Trigonal PbFe2HfO6 from first principles

PbFe2HfO6 was modelled from SrFe2HfO6 (R32; itself made from LaAlO3 by substitution) by replacing Sr by Ba, then replacing Ba by Pb.

VASP relaxed the cell in PBEsol, with PBE PAW potentials (O, Fe, Hf_pv, Pb_d), a 520 eV cutoff, Gaussian smearing of 0.1 eV. A copy was also relaxed with the machine-learned potential PET-OMat-S.

Computing times, on virtual CPUs of a shared server
Method | k-points | One run
PBEsol (VASP) | 7×7×7 | 2.3 min on 4 CPUs
revTPSS (VASP) | 7×7×7 | 6.2 min on 4 CPUs
PET-OMat-S | n/a | under 1 s on 1 CPU
One run is the wall time to compute the 10-atom cell from scratch, at fixed geometry with those k-points, plus any analysis of its bands, orbitals and charges, which differs between methods.

A machine-learned potential finds that this structure, once disturbed, distorts and gains at least 122 meV per atom. The density of states is a broadened average over interpolated bands, and can be 20% or more from the value at the Fermi level itself. PBEsol often misses the gap of magnetic compounds like this one. Bulk PbFe2HfO6 was computed with parallel spins. At its relaxed geometry under PBEsol, one antiparallel start ends about 35 meV per magnetic atom higher, and no other order was tried.

{"space_group": "R32 (No. 155, hexagonal axes)", "abc_angstrom": [5.404, 5.404, 12.76], "angles": [90, 90, 120], "sites": [["O", "9d", 0, 0.4417, 0], ["O", "9e", 0, 0.6265, 0.5], ["Fe", "6c", 0, 0, 0.2519], ["Pb", "3a", 0, 0, 0], ["Hf", "3b", 0, 0, 0.5]]}

At 0 K, PET-OMat-S finds it unstable, with imaginary vibration at the zone centre (down to 235i cm⁻¹).

Property | Method and value
Formation energy (eV/atom) | PBEsol gives −1.743
Spin moment per atom (μB) | PBEsol gives 0.60
Volume per atom (Å³) | PBEsol gives 10.76, PET-OMat-S gives 12.04
Density of states at E_F (states/eV per atom) | PBEsol gives 0.45

It has no band gap in PBEsol, and the states at the Fermi level are mainly Fe d.